Relaxed structures: Mo2GaC

In Mo2GaC, every Mo atom was replaced by W or Re. Each began in the structure of Mo2GaC, and the atoms and the lattice relaxed within its symmetry.

W2GaC (P63/mmc), relaxed in PBEsol (Quantum ESPRESSO):
{"group": "P6_3/mmc", "cell": {"a": 3.038, "c": 13.084}, "sites": [["C", "2a", 0, 0, 0], ["Ga", "2c", "1/3", "2/3", 0.25], ["W", "4f", "1/3", "2/3", 0.5898]]}

W2GaC (P63/mmc), relaxed in MS0 (VASP):
{"group": "P6_3/mmc", "cell": {"a": 3.043, "c": 13.05}, "sites": [["C", "2a", 0, 0, 0], ["Ga", "2c", "1/3", "2/3", 0.25], ["W", "4f", "1/3", "2/3", 0.5899]]}

Re2GaC (P63/mmc), relaxed in PBEsol (Quantum ESPRESSO):
{"group": "P6_3/mmc", "cell": {"a": 2.852, "c": 13.961}, "sites": [["C", "2a", 0, 0, 0], ["Ga", "2c", "1/3", "2/3", 0.25], ["Re", "4f", "1/3", "2/3", 0.5964]]}

Re2GaC (P63/mmc), relaxed in MS0 (VASP):
{"group": "P6_3/mmc", "cell": {"a": 2.84, "c": 14.029}, "sites": [["C", "2a", 0, 0, 0], ["Ga", "2c", "1/3", "2/3", 0.25], ["Re", "4f", "1/3", "2/3", 0.5977]]}
